Relaxed structures from a DFT study of Y on Hf's site in HfSiO4 (I41/amd)

They can include metastable forms and reference structures, such as a clean host or a free molecule. Learned potentials proposed many of the starting structures, and made any amorphous part.

A periodic cell (Hf15O64Si16Y, charge -1), relaxed in r2SCAN:
96
Lattice="6.5812 -6.5812 5.9708 6.5812 6.5812 5.9708 -6.5812 -6.5812 5.9708" pbc="T T T"
O -1.222 -1.646 2.661
O 1.222 -1.645 2.662
Si 0 -1.646 3.731
Hf 3.291 1.646 3.728
O 3.274 -2.862 4.136
O 3.275 -0.429 4.136
O 0 -2.868 4.8
O 0 -0.425 4.801
Hf 0 -4.932 5.23
Si 3.237 -1.646 5.216
O -4.502 -4.941 5.632
O -2.072 -4.934 5.644
O 2.073 -4.935 5.643
O 4.501 -4.941 5.631
O 2.073 1.642 5.643
O 4.502 1.649 5.631
O 2.011 -1.646 6.277
O 4.395 -1.646 6.327
Si -3.292 -4.935 6.716
Si 3.292 -4.935 6.716
Hf 0.001 -1.646 6.724
Y 6.583 -1.646 6.717
Si 3.293 1.642 6.715
Hf 6.584 4.937 6.71
O 0.001 -6.151 7.141
O 6.582 -3.832 7.107
O 0 -3.721 7.127
O 6.581 0.541 7.106
O 6.581 -6.217 7.156
O 6.581 2.927 7.157
O -3.292 -6.156 7.788
O 3.293 -6.155 7.789
O -3.286 -3.726 7.801
O 3.286 -3.726 7.801
O 3.287 0.434 7.801
O 3.294 2.861 7.79
Hf -3.295 -8.228 8.203
Hf 3.295 -8.227 8.206
Si 6.582 -4.991 8.217
Si 0 -4.931 8.212
Hf 3.302 -1.646 8.204
Si 6.582 1.699 8.216
O -1.223 -8.227 8.592
O 1.223 -8.228 8.592
O -1.219 -1.647 8.627
O 1.219 -1.646 8.626
O 5.316 -1.646 8.735
O 7.847 -1.646 8.735
O 5.364 -4.954 9.297
O 7.798 -4.954 9.298
O -1.223 -4.914 9.279
O 1.224 -4.914 9.277
O 5.365 1.66 9.297
O 7.798 1.66 9.298
Si 0 -8.228 9.669
Hf 3.289 -4.935 9.703
Si 0 -1.646 9.701
Si 6.581 -1.647 9.734
Hf 3.289 1.642 9.704
Hf 9.874 1.644 9.699
O 3.308 -9.445 10.105
O 3.308 -7.01 10.107
O 3.268 -2.87 10.125
O 9.895 -2.87 10.125
O 3.269 -0.422 10.125
O 9.896 -0.423 10.125
O 0 -9.494 10.669
O 0 -6.961 10.668
O -0.001 -2.864 10.777
O 6.581 -2.869 10.813
O -0.001 -0.428 10.777
O 6.581 -0.424 10.813
Hf 0.001 -11.507 11.202
Si 3.345 -8.228 11.186
Hf 0.003 -4.949 11.201
Hf 6.581 -4.941 11.199
Si 3.285 -1.646 11.19
Si 9.878 -1.646 11.191
O 2.08 -4.932 11.603
O 4.509 -4.94 11.615
O 4.572 -8.228 12.246
O 2.187 -8.229 12.296
O 2.076 -1.646 12.276
O 4.504 -1.646 12.262
O 8.659 -1.646 12.263
O 11.087 -1.647 12.277
Si 3.289 -4.939 12.688
Hf 6.581 -1.647 12.688
O 6.582 -6.152 13.098
O 6.582 -3.724 13.112
O 3.295 -6.149 13.771
O 3.288 -3.718 13.76
Hf 3.278 -8.228 14.171
Si 6.581 -4.943 14.184
O 5.358 -4.96 15.25
O 7.806 -4.959 15.249

A periodic cell (Hf15O64Si16Y, charge +1), relaxed in r2SCAN:
96
Lattice="6.5812 -6.5812 5.9708 6.5812 6.5812 5.9708 -6.5812 -6.5812 5.9708" pbc="T T T"
O -1.193 -1.702 2.63
O 1.235 -1.659 2.704
Si -0.016 -1.668 3.742
Hf 3.285 1.627 3.747
O 3.28 -2.846 4.142
O 3.236 -0.424 4.148
O -0.091 -2.867 4.842
O -0.098 -0.455 4.826
Hf -0.011 -4.946 5.226
Si 3.171 -1.639 5.223
O -4.505 -4.923 5.641
O -2.078 -4.918 5.648
O 2.063 -4.874 5.629
O 4.5 -4.913 5.631
O 4.518 1.618 5.637
O 2.08 1.641 5.654
O 1.939 -1.664 6.274
O 4.332 -1.589 6.335
Si -3.295 -4.908 6.728
Si 3.282 -4.9 6.704
Hf -0.048 -1.661 6.71
Si 3.304 1.634 6.725
Hf 6.623 4.926 6.737
Y 6.413 -1.736 6.807
O 0.046 -6.164 7.131
O 6.627 -3.861 7.124
O 6.561 0.509 7.062
O 6.601 2.894 7.141
O 6.577 -6.238 7.173
O -0.067 -3.724 7.166
O 3.276 -6.136 7.742
O -3.27 -6.129 7.809
O -3.333 -3.685 7.812
O 3.293 -3.694 7.802
O 3.267 0.431 7.819
O 3.332 2.86 7.787
Hf 3.358 -8.217 8.13
Hf -3.279 -8.211 8.235
Si 0.011 -4.961 8.222
Si 6.599 -5.016 8.238
Hf 3.262 -1.624 8.248
Si 6.573 1.656 8.204
O 1.288 -8.366 8.536
O 1.208 -1.652 8.614
O -1.207 -1.645 8.631
O -1.16 -8.112 8.71
O 7.852 -1.663 8.663
O 5.309 -1.662 8.771
O 7.804 -5 9.327
O 1.233 -4.913 9.293
O 5.378 -4.925 9.303
O 5.359 1.63 9.29
O 7.785 1.652 9.292
O -1.173 -5.046 9.35
Si 0.121 -8.422 9.624
Hf 3.316 -4.877 9.68
Si 6.61 -1.66 9.732
Si 0.02 -1.643 9.705
Hf 3.281 1.644 9.708
Hf 9.864 1.673 9.703
O 3.454 -6.954 9.963
O 3.255 -9.419 10.091
O 9.938 -2.867 10.145
O 3.273 -2.843 10.148
O 9.91 -0.419 10.144
O 3.269 -0.411 10.15
O -0.055 -9.55 10.717
O 0.645 -7.15 10.741
O 0.014 -2.86 10.783
O 6.634 -2.875 10.813
O 0.022 -0.45 10.794
O 6.627 -0.436 10.8
Si 3.269 -8.122 11.022
Hf -0.003 -11.575 11.22
Hf 6.576 -4.95 11.212
Hf 0.039 -4.844 11.233
Si 3.313 -1.628 11.226
Si 9.914 -1.642 11.21
O 1.705 -7.739 11.646
O 2.096 -4.908 11.601
O 4.51 -4.945 11.621
O 4.179 -8.201 12.334
O 2.106 -1.638 12.318
O 4.537 -1.635 12.303
O 8.689 -1.645 12.252
O 11.13 -1.644 12.271
Si 3.296 -4.934 12.701
Hf 6.616 -1.654 12.665
O 6.561 -6.177 13.095
O 6.547 -3.73 13.127
O 3.225 -6.163 13.775
O 3.321 -3.714 13.782
Si 6.565 -4.968 14.187
Hf 3.332 -8.208 14.323
O 5.345 -5.006 15.255
O 7.791 -4.959 15.256

A periodic cell (Hf41O168Si42Y, charge -1), relaxed in r2SCAN:
252
Lattice="-13.1625 0 5.9708 -6.5812 -13.1625 0 3.2906 3.2906 14.927" pbc="T T T"
O -4.387 -8.227 0.361
Si -3.29 -4.935 0.747
O -6.581 -10.421 1.133
O -6.58 -12.817 1.188
O -9.865 -12.737 1.823
O -3.28 -6.143 1.835
O -3.296 -3.716 1.824
Si -6.581 -11.582 2.243
Si -6.582 -4.871 2.242
Hf -3.29 -1.645 2.241
O -1.221 -1.671 2.659
O -5.36 -1.619 2.66
O -7.845 -8.227 2.761
O -5.311 -8.227 2.761
O -11.947 -11.522 3.319
O -7.795 -11.543 3.329
O -7.797 -4.908 3.329
O -5.367 -4.91 3.329
Hf -9.871 -11.514 3.732
Hf -9.874 -4.938 3.732
Hf -3.293 -4.938 3.732
Si -6.58 -1.632 3.733
Si -6.578 -8.227 3.761
O -9.872 -2.862 4.143
O -3.293 -2.863 4.148
O -3.286 -0.428 4.147
O -9.892 -9.453 4.16
O -9.892 -7 4.16
O -3.263 -7.001 4.161
O -13.137 -9.446 4.806
O -6.577 -9.448 4.844
O -13.137 -7.007 4.806
O -6.578 -7.005 4.844
O -6.58 -2.85 4.812
O -6.582 -0.421 4.819
O -0.002 -0.441 4.812
Hf -13.16 -11.513 5.226
Hf -6.581 -11.519 5.227
Si -9.867 -8.227 5.224
Hf -13.161 -4.943 5.222
Hf -6.584 -4.934 5.226
Si -9.872 -1.648 5.225
Si -3.291 -1.645 5.225
O -17.659 -11.528 5.629
O -15.23 -11.514 5.643
O -11.088 -11.524 5.641
O -8.654 -11.517 5.642
O -11.09 -4.929 5.641
O -8.657 -4.935 5.641
O -4.509 -4.935 5.641
O -2.074 -4.93 5.643
O -15.155 -8.228 6.276
O -11.074 -8.228 6.316
O -8.652 -8.227 6.306
O -4.499 -8.227 6.307
O -11.086 -1.658 6.305
O -8.656 -1.646 6.304
O -4.507 -1.643 6.305
O -2.075 -1.647 6.306
Si -16.451 -11.519 6.718
Si -9.871 -11.518 6.718
Hf -13.14 -8.23 6.724
Hf -6.578 -8.227 6.722
Si -9.874 -4.936 6.719
Si -3.293 -4.935 6.719
Hf -13.164 -1.669 6.71
Hf -6.583 -1.643 6.714
O -13.151 -10.305 7.133
O -6.58 -10.303 7.141
O -13.154 -6.16 7.134
O -6.586 -6.151 7.139
O -13.165 -3.734 7.128
O -6.587 -3.716 7.128
O -6.581 0.426 7.135
O 0.001 0.426 7.131
O -16.442 -10.312 7.808
O -9.87 -10.303 7.799
O -9.873 -6.152 7.798
O -3.293 -6.153 7.795
O -9.871 -3.722 7.801
O -3.295 -3.717 7.796
O -9.875 0.422 7.794
O -3.29 0.429 7.797
Si -13.16 -11.52 8.213
Hf -16.457 -8.227 8.205
Hf -9.868 -8.227 8.209
Hf -3.288 -8.228 8.21
Si -13.163 -4.945 8.211
Si -6.587 -4.932 8.21
Hf -9.876 -1.647 8.211
Hf -3.292 -1.644 8.212
Si 0.001 1.64 8.213
O -14.372 -8.23 8.623
O -11.937 -8.23 8.636
O -7.797 -8.227 8.625
O -5.363 -8.229 8.625
O -11.943 -1.672 8.631
O -7.8 -1.647 8.621
O -5.367 -1.643 8.622
O -1.217 -1.644 8.621
O -18.528 -11.545 9.3
O -14.376 -11.522 9.292
O -11.944 -11.518 9.292
O -14.378 -4.937 9.292
O -11.947 -4.94 9.289
O -7.802 -4.932 9.292
O -5.369 -4.93 9.282
O -1.216 1.638 9.291
O 1.217 1.642 9.291
Hf -16.453 -11.515 9.703
Si -13.163 -8.23 9.705
Si -6.58 -8.229 9.702
Hf -9.875 -4.935 9.706
Hf -3.294 -4.935 9.699
Si -13.164 -1.658 9.703
Si -6.584 -1.644 9.7
Si 0 -1.645 9.701
Hf -3.29 1.645 9.703
O -16.425 -9.453 10.132
O -9.866 -9.443 10.116
O -9.869 -7.01 10.116
O -3.292 -7.016 10.113
O -9.87 -2.863 10.119
O -3.292 -2.855 10.113
O -9.87 -0.43 10.114
O -3.291 -0.425 10.108
O -13.163 -9.446 10.785
O -6.587 -9.447 10.778
O -13.164 -7.013 10.784
O -6.581 -7.011 10.778
O -13.163 -2.87 10.788
O -6.584 -2.86 10.778
O -6.588 -0.427 10.779
O 0.006 -0.427 10.778
Si -16.444 -8.227 11.197
Si -9.87 -8.226 11.195
Si -3.29 -8.234 11.194
Hf -13.167 -4.939 11.194
Hf -6.585 -4.935 11.194
Si -9.871 -1.644 11.195
Si -3.291 -1.638 11.195
Hf -6.582 1.643 11.196
Hf 0.001 1.643 11.198
O -17.669 -11.52 11.611
O -15.234 -11.525 11.612
O -11.097 -4.937 11.602
O -8.667 -4.936 11.609
O -4.513 -4.936 11.576
O -2.073 -4.936 11.576
O -4.507 1.647 11.607
O -2.075 1.646 11.606
O 2.076 1.646 11.606
O -4.516 -8.254 12.259
O -15.231 -8.227 12.284
O -11.089 -8.228 12.27
O -8.655 -8.224 12.275
O -11.09 -1.641 12.272
O -8.657 -1.642 12.276
O -4.517 -1.618 12.259
O -2.066 -1.618 12.26
Hf -13.16 -8.228 12.689
Hf -6.578 -8.226 12.688
Si -9.886 -4.934 12.687
Si -3.293 -4.936 12.66
Hf -13.162 -1.647 12.685
Hf -6.579 -1.645 12.687
Hf -0.003 -1.646 12.687
Si -9.871 1.642 12.688
Si -3.291 1.647 12.687
O -13.163 -10.301 13.101
O -6.586 -10.303 13.098
O -13.164 -6.154 13.099
O -6.607 -6.151 13.09
O -13.162 -3.72 13.101
O -6.606 -3.72 13.09
O -6.585 0.432 13.1
O 0.004 0.431 13.098
O -3.292 -6.203 13.659
O -3.292 -3.668 13.659
O -16.451 -10.303 13.766
O -9.873 -10.291 13.758
O -9.9 -6.154 13.76
O -9.9 -3.714 13.759
O -9.873 0.427 13.769
O -3.291 0.437 13.768
Hf -9.872 -8.219 14.179
Hf -3.29 -8.222 14.185
Si -13.17 -4.937 14.178
Si -6.645 -4.935 14.175
Hf -9.874 -1.647 14.181
Hf -3.291 -1.65 14.185
Si -6.582 1.646 14.181
Si 0 1.645 14.18
O -14.377 -8.229 14.595
O -11.947 -8.227 14.591
O -7.803 -8.223 14.597
O -5.375 -8.237 14.583
O -11.948 -1.644 14.59
O -7.804 -1.647 14.597
O -5.375 -1.634 14.584
O -1.207 -1.634 14.584
O -14.388 -4.937 15.248
O -7.88 -4.934 15.227
O -11.96 -4.936 15.263
O -5.484 -4.935 15.286
O -7.799 1.646 15.259
O 1.215 1.635 15.259
O -5.367 1.655 15.259
O -1.216 1.656 15.259
Si -13.161 -8.228 15.674
Si -6.582 -8.227 15.673
Hf -9.893 -4.932 15.681
Y -3.289 -4.936 15.674
Si -6.583 -1.643 15.673
Hf -9.87 1.644 15.673
Hf -3.29 1.669 15.667
O -16.452 -9.447 16.078
O -9.874 -9.429 16.083
O -9.882 -7.005 16.088
O -9.883 -2.856 16.085
O -3.291 -2.741 16.059
O -9.874 -0.427 16.087
O -3.291 -0.346 16.115
O -13.163 -7.01 16.75
O -13.165 -2.861 16.748
O -6.579 -0.422 16.748
O -13.156 -9.444 16.752
O -6.591 -7.019 16.761
O -6.591 -2.851 16.761
Si -9.874 -8.219 17.168
Hf -13.165 -4.936 17.165
Hf -6.572 -4.935 17.16
Si -9.875 -1.642 17.167
Hf -6.577 1.647 17.168
O -11.085 -4.934 17.587
O -8.653 -4.934 17.572
O -8.654 1.645 17.577
O -4.51 1.671 17.586
O -15.228 -8.253 18.231
O -11.088 -8.224 18.249
O -11.09 -1.646 18.247
O -8.657 -1.639 18.244
Hf -13.165 -8.227 18.659
Si -9.858 -4.936 18.658
Si -9.87 1.645 18.657
O -13.139 -6.152 19.063
O -13.14 -3.721 19.063
O -6.581 2.86 19.074
O -9.872 0.421 19.73
O -9.871 2.855 19.739
Si -13.098 -4.936 20.148
O -11.941 -1.649 20.568

A periodic cell (Hf15O64Si16Y, charge +1), relaxed in HSE06:
96
Lattice="6.5812 -6.5812 5.9708 6.5812 6.5812 5.9708 -6.5812 -6.5812 5.9708" pbc="T T T"
O -1.187 -1.701 2.634
O 1.23 -1.66 2.703
Si -0.013 -1.668 3.742
Hf 3.287 1.629 3.751
O 3.278 -2.841 4.143
O 3.239 -0.427 4.149
O -0.089 -2.862 4.84
O -0.096 -0.461 4.826
Hf -0.009 -4.948 5.228
Si 3.177 -1.637 5.223
O -4.501 -4.918 5.644
O -2.083 -4.914 5.65
O 2.066 -4.874 5.632
O 4.496 -4.912 5.634
O 4.516 1.616 5.641
O 2.086 1.642 5.657
O 1.951 -1.66 6.275
O 4.339 -1.587 6.325
Si -3.295 -4.906 6.728
Si 3.282 -4.899 6.704
Hf -0.046 -1.662 6.711
Si 3.305 1.635 6.725
Hf 6.623 4.925 6.737
Y 6.411 -1.735 6.808
O 0.045 -6.16 7.134
O 6.625 -3.859 7.132
O 6.563 0.505 7.066
O 6.6 2.884 7.141
O 6.577 -6.229 7.172
O -0.067 -3.73 7.166
O 3.276 -6.128 7.743
O -3.27 -6.122 7.807
O -3.334 -3.689 7.811
O 3.293 -3.696 7.799
O 3.268 0.435 7.816
O 3.333 2.855 7.785
Hf 3.357 -8.216 8.128
Hf -3.276 -8.21 8.237
Si 0.009 -4.961 8.222
Si 6.598 -5.014 8.239
Hf 3.263 -1.622 8.244
Si 6.572 1.649 8.204
O 1.283 -8.371 8.541
O 1.203 -1.656 8.617
O -1.203 -1.646 8.631
O -1.153 -8.115 8.712
O 7.843 -1.663 8.66
O 5.315 -1.662 8.769
O -1.171 -5.045 9.345
O 7.799 -5 9.325
O 1.227 -4.916 9.291
O 5.382 -4.928 9.303
O 5.363 1.628 9.289
O 7.78 1.651 9.289
Si 0.121 -8.424 9.628
Hf 3.314 -4.877 9.677
Si 6.611 -1.66 9.73
Si 0.018 -1.645 9.704
Hf 3.281 1.647 9.705
Hf 9.863 1.673 9.707
O 3.451 -6.959 9.968
O 3.253 -9.412 10.092
O 9.91 -0.421 10.148
O 9.939 -2.861 10.15
O 3.275 -2.836 10.151
O 3.27 -0.415 10.153
O -0.058 -9.544 10.722
O 0.668 -7.169 10.749
O 0.013 -2.858 10.781
O 6.632 -2.87 10.81
O 0.024 -0.455 10.79
O 6.625 -0.441 10.797
Si 3.261 -8.122 11.024
Hf -0.006 -11.573 11.218
Hf 6.579 -4.95 11.214
Hf 0.035 -4.847 11.23
Si 3.313 -1.626 11.227
Si 9.914 -1.64 11.211
O 1.686 -7.745 11.617
O 2.099 -4.909 11.604
O 4.505 -4.947 11.623
O 4.166 -8.2 12.332
O 2.11 -1.638 12.315
O 4.532 -1.633 12.303
O 8.694 -1.643 12.252
O 11.128 -1.641 12.269
Si 3.296 -4.934 12.701
Hf 6.617 -1.655 12.667
O 6.562 -6.174 13.099
O 6.546 -3.737 13.127
O 3.225 -6.156 13.775
O 3.32 -3.718 13.779
Si 6.566 -4.968 14.186
Hf 3.33 -8.207 14.326
O 5.35 -5.003 15.252
O 7.786 -4.957 15.254

A periodic cell (Hf15O64Si16Y, charge -1), relaxed in HSE06:
96
Lattice="6.5812 -6.5812 5.9708 6.5812 6.5812 5.9708 -6.5812 -6.5812 5.9708" pbc="T T T"
O -1.218 -1.646 2.663
O 1.219 -1.646 2.664
Si 0 -1.646 3.731
Hf 3.291 1.645 3.728
O 3.279 -2.859 4.139
O 3.279 -0.433 4.139
O 0 -2.865 4.798
O 0 -0.428 4.799
Hf -0.001 -4.933 5.228
Si 3.247 -1.646 5.219
O -4.498 -4.941 5.635
O -2.076 -4.934 5.645
O 2.077 -4.935 5.644
O 4.498 -4.941 5.634
O 2.078 1.642 5.644
O 4.499 1.648 5.634
O 2.021 -1.646 6.275
O 4.407 -1.646 6.323
Si -3.292 -4.936 6.717
Si 3.292 -4.935 6.716
Hf 0 -1.646 6.721
Y 6.583 -1.647 6.716
Si 3.292 1.643 6.716
Hf 6.583 4.936 6.712
O 0.001 -6.146 7.141
O 6.582 -3.82 7.11
O 0.001 -3.726 7.129
O 6.581 0.528 7.11
O 6.581 -6.207 7.158
O 6.581 2.915 7.159
O -3.293 -6.151 7.788
O 3.293 -6.15 7.788
O -3.286 -3.729 7.798
O 3.287 -3.729 7.798
O 3.287 0.437 7.798
O 3.294 2.858 7.788
Hf -3.294 -8.227 8.204
Hf 3.294 -8.227 8.208
Si 6.582 -4.981 8.214
Si 0 -4.932 8.213
Hf 3.304 -1.647 8.205
Si 6.582 1.689 8.214
O -1.218 -8.228 8.596
O 1.218 -8.228 8.595
O -1.214 -1.646 8.628
O 1.215 -1.646 8.628
O 5.325 -1.646 8.725
O 7.839 -1.646 8.726
O -1.219 -4.916 9.278
O 1.22 -4.915 9.277
O 5.368 -4.949 9.293
O 7.795 -4.949 9.294
O 5.369 1.657 9.293
O 7.794 1.656 9.294
Si 0 -8.228 9.674
Hf 3.29 -4.936 9.703
Si 0 -1.646 9.702
Si 6.581 -1.646 9.73
Hf 3.29 1.644 9.704
Hf 9.873 1.644 9.7
O 3.304 -9.441 10.11
O 3.303 -7.014 10.11
O 3.27 -2.866 10.126
O 9.893 -2.866 10.126
O 3.27 -0.426 10.126
O 9.894 -0.427 10.126
O 0 -9.484 10.678
O 0 -6.971 10.678
O 0 -2.861 10.776
O 6.582 -2.864 10.808
O 0 -0.432 10.776
O 6.582 -0.429 10.807
Hf 0.002 -11.504 11.201
Si 3.335 -8.227 11.189
Hf 0.002 -4.951 11.201
Hf 6.58 -4.941 11.197
Si 3.286 -1.646 11.19
Si 9.877 -1.646 11.191
O 2.083 -4.933 11.606
O 4.505 -4.94 11.616
O 4.561 -8.227 12.245
O 2.174 -8.228 12.293
O 2.08 -1.646 12.274
O 4.5 -1.646 12.262
O 8.663 -1.646 12.263
O 11.083 -1.646 12.275
Si 3.289 -4.938 12.688
Hf 6.58 -1.646 12.687
O 6.582 -6.148 13.1
O 6.582 -3.728 13.111
O 3.295 -6.145 13.769
O 3.288 -3.723 13.759
Hf 3.277 -8.228 14.172
Si 6.581 -4.941 14.184
O 5.362 -4.958 15.248
O 7.801 -4.958 15.248

A periodic cell (Hf15O64Si16Y, net moment 1 μB), relaxed in HSE06:
96
Lattice="6.5812 -6.5812 5.9708 6.5812 6.5812 5.9708 -6.5812 -6.5812 5.9708" pbc="T T T"
O -1.216 -1.66 2.656
O 1.217 -1.66 2.657
Si 0 -1.647 3.727
Hf 3.28 1.637 3.717
O 3.291 -2.859 4.14
O 3.278 -0.432 4.135
O 0 -2.876 4.785
O 0 -0.43 4.795
Si 3.252 -1.643 5.217
Hf 0 -4.937 5.266
O -4.502 -4.944 5.632
O -2.078 -4.934 5.641
O 2.079 -4.935 5.641
O 4.502 -4.944 5.632
O 2.101 1.645 5.631
O 4.546 1.601 5.687
O 2.023 -1.653 6.269
O 4.415 -1.622 6.324
Si -3.294 -4.937 6.712
Si 3.294 -4.937 6.713
Y 6.581 -1.731 6.701
Hf 0.002 -1.638 6.715
Si 3.295 1.637 6.725
Hf 6.582 4.956 6.699
O 0 -6.141 7.141
O 6.582 -3.842 7.105
O 0 -3.72 7.126
O 6.582 2.908 7.124
O 6.582 -6.216 7.161
O 6.581 0.516 7.185
O -3.296 -6.149 7.788
O 3.296 -6.148 7.788
O -3.298 -3.73 7.794
O 3.298 -3.73 7.794
O 3.277 0.435 7.808
O 3.289 2.856 7.789
Hf -3.289 -8.23 8.202
Hf 3.288 -8.229 8.2
Si 6.582 -4.996 8.216
Si 0 -4.925 8.204
Hf 3.294 -1.647 8.201
Si 6.581 1.798 8.266
O -1.215 -8.215 8.599
O 1.216 -8.215 8.599
O -1.214 -1.637 8.618
O 1.214 -1.637 8.618
O 5.331 -1.638 8.711
O 7.832 -1.637 8.711
O 5.371 -4.953 9.294
O 7.792 -4.952 9.294
O -1.216 -4.906 9.276
O 1.217 -4.906 9.275
O 5.356 1.674 9.28
O 7.807 1.672 9.279
Si 0 -8.216 9.678
Hf 3.302 -4.944 9.688
Si 0 -1.633 9.688
Si 6.581 -1.637 9.727
Hf 3.261 1.641 9.706
Hf 9.903 1.642 9.707
O 3.291 -9.44 10.111
O 3.305 -7.014 10.106
O 3.26 -2.878 10.13
O 9.904 -2.878 10.131
O 3.274 -0.433 10.123
O 9.89 -0.433 10.123
O 0.001 -9.486 10.673
O 0.001 -6.968 10.703
O 0 -2.854 10.755
O 6.582 -2.858 10.8
O 0 -0.429 10.772
O 6.581 -0.416 10.8
Hf 0.002 -4.917 11.126
Hf -0.001 -11.516 11.188
Si 3.33 -8.225 11.188
Hf 6.582 -4.935 11.202
Si 3.286 -1.652 11.19
Si 9.877 -1.651 11.19
O 4.482 -4.937 11.602
O 2.038 -4.98 11.656
O 4.559 -8.235 12.24
O 2.168 -8.203 12.295
O 2.078 -1.651 12.272
O 11.086 -1.651 12.271
O 4.502 -1.647 12.26
O 8.661 -1.647 12.26
Si 3.288 -4.944 12.696
Hf 6.582 -1.646 12.691
O 6.582 -6.14 13.086
O 6.582 -3.725 13.105
O 3.305 -6.147 13.779
O 3.292 -3.725 13.76
Hf 3.288 -8.228 14.172
Si 6.582 -4.938 14.175
O 5.368 -4.96 15.244
O 7.795 -4.959 15.245

A periodic cell (Hf15O64Si16Y, charge +1), relaxed in DD-RSH-CAM:
96
Lattice="6.5812 -6.5812 5.9708 6.5812 6.5812 5.9708 -6.5812 -6.5812 5.9708" pbc="T T T"
O -1.183 -1.692 2.639
O 1.222 -1.656 2.706
Si -0.015 -1.665 3.743
Hf 3.291 1.628 3.751
O 3.272 -2.833 4.146
O 3.246 -0.438 4.152
O -0.081 -2.855 4.837
O -0.088 -0.468 4.827
Hf -0.011 -4.949 5.23
Si 3.185 -1.638 5.227
O -4.492 -4.916 5.649
O 2.075 -4.879 5.633
O 4.49 -4.911 5.633
O 4.51 1.619 5.642
O -2.09 -4.912 5.653
O 2.094 1.636 5.656
O 1.962 -1.657 6.273
O 4.339 -1.598 6.328
Si -3.293 -4.907 6.731
Si 3.284 -4.9 6.702
Hf -0.027 -1.664 6.709
Si 3.306 1.633 6.723
Hf 6.623 4.933 6.743
Y 6.411 -1.732 6.815
O 0.041 -6.151 7.142
O 6.614 -3.861 7.135
O 6.564 0.517 7.066
O 6.601 2.885 7.144
O 6.582 -6.221 7.175
O -0.055 -3.738 7.168
O 3.284 -6.12 7.74
O -3.272 -6.117 7.807
O -3.331 -3.7 7.815
O 3.295 -3.705 7.798
O 3.273 0.441 7.814
O 3.332 2.845 7.781
Hf 3.353 -8.219 8.128
Hf -3.277 -8.211 8.232
Si 0.011 -4.958 8.227
Si 6.598 -5.01 8.237
Hf 3.267 -1.621 8.247
Si 6.574 1.654 8.201
O 1.273 -8.373 8.537
O 1.2 -1.652 8.62
O -1.194 -1.646 8.629
O -1.144 -8.134 8.708
O 7.838 -1.662 8.668
O 5.325 -1.661 8.771
O -1.164 -5.031 9.344
O 7.792 -4.996 9.322
O 1.222 -4.914 9.293
O 5.39 -4.935 9.302
O 5.373 1.635 9.285
O 7.771 1.654 9.287
Si 0.123 -8.431 9.624
Hf 3.313 -4.882 9.68
Si 6.611 -1.658 9.733
Si 0.019 -1.641 9.703
Hf 3.284 1.647 9.706
Hf 9.863 1.673 9.705
O 3.431 -6.964 9.966
O 3.25 -9.403 10.084
O 9.939 -2.852 10.153
O 3.276 -2.83 10.151
O 3.271 -0.423 10.153
O 9.917 -0.431 10.151
O -0.053 -9.545 10.715
O 0.663 -7.193 10.743
O 6.628 -2.861 10.81
O 0.014 -2.843 10.781
O 0.019 -0.458 10.786
O 6.623 -0.447 10.799
Si 3.239 -8.122 11.017
Hf -0.004 -11.569 11.217
Hf 6.578 -4.949 11.216
Hf 0.036 -4.836 11.231
Si 3.312 -1.627 11.225
Si 9.913 -1.64 11.213
O 1.667 -7.763 11.592
O 2.103 -4.913 11.611
O 4.499 -4.949 11.627
O 4.122 -8.199 12.329
O 2.115 -1.637 12.311
O 4.522 -1.635 12.3
O 8.7 -1.641 12.252
O 11.12 -1.642 12.269
Si 3.296 -4.936 12.702
Hf 6.612 -1.653 12.666
O 6.563 -6.168 13.104
O 6.552 -3.749 13.126
O 3.23 -6.147 13.779
O 3.316 -3.726 13.777
Si 6.568 -4.968 14.188
Hf 3.331 -8.209 14.33
O 5.358 -4.999 15.25
O 7.783 -4.961 15.252
